SrInVF6 (P312)

SrInVF6 was built from CaInVF6 (P312) by replacing Ca by Sr.

HSE06: hybrid DFT (VASP), gave the structure
r2SCAN: meta-GGA DFT (VASP), relaxed for itself
SevenNet-l3i5: machine-learned potential, relaxed for itself
PBEsol: plane-wave DFT (VASP), relaxed for itself

Computing times, on virtual CPUs of a shared Intel Xeon server
Method | k-points | One run
HSE06 (VASP) | 3×3×3 | not given
PBEsol (VASP) | 6×6×6 | not given
r2SCAN (VASP) | 6×6×6 | not given
SevenNet-l3i5 | n/a | under 1 s on 1 CPU
PBEsol+DMFT (w2dynamics) | 6×6×6 | 7.6 min on 8 CPUs
One run is the wall time to compute the 9-atom cell from scratch, at fixed geometry with those k-points, plus any analysis of its bands, orbitals and charges, which differs between methods. Semilocal runs correct the energies, forces and stresses of HSE06 (VASP) for a coarse k-mesh, and a single run's time leaves them out. DMFT's k-points and times are for primitive cells, which can have fewer atoms, and one run covers its bands and all the iterations of its loop.

The HSE06 k-mesh is coarse, which can put its gap about 0.1 eV off. The spins were started parallel, and another order may lie lower.

data_SrInVF6
_symmetry_space_group_name_H-M 'P312'
_symmetry_Int_Tables_number 149
_cell_length_a 5.985
_cell_length_b 5.985
_cell_length_c 5.611
_cell_angle_alpha 90
_cell_angle_beta 90
_cell_angle_gamma 120
loop_
_atom_site_label
_atom_site_fract_x
_atom_site_fract_y
_atom_site_fract_z
F1 0.3904 0.3235 0.1937
Sr1 0 0 0
V1 0.6667 0.3333 0
In1 0.3333 0.6667 0.5

Sr has 6 F at 2.42 Å; V has 6 F at 1.96 Å; In has 6 F at 2.83 Å.

Band gap (eV): HSE06 gives 3.49, r2SCAN gives 1.05, PBEsol gives 0.00
Formation energy (eV/atom): HSE06 gives −3.203, r2SCAN gives −3.202, PBEsol gives −2.871
Spin moment per atom (μB): HSE06 gives 0.22, r2SCAN gives 0.22, PBEsol gives 0.22
Volume per atom (Å³): HSE06 gives 19.34, r2SCAN gives 18.33, SevenNet-l3i5 gives 20.16, PBEsol gives 18.13
Bulk modulus (GPa): SevenNet-l3i5 gives 23
Harmonic-mean hole mass (m_e): r2SCAN gives 3.03

Dynamical mean-field theory (PBEsol+DMFT in w2dynamics; U = 5.8 eV and J = 0.64 eV on V d; a static U of 12 eV on F p) describes the paramagnet at 600 K. Such results depend on U and J, and some true Mott insulators stay metals. The paramagnet is a bad metal with frozen moments, and no quasiparticles at the Fermi level. It has unscreened d moments of up to 2.9 μB.

At 0 K, SevenNet-l3i5 finds no imaginary vibration in a supercell of 72 atoms.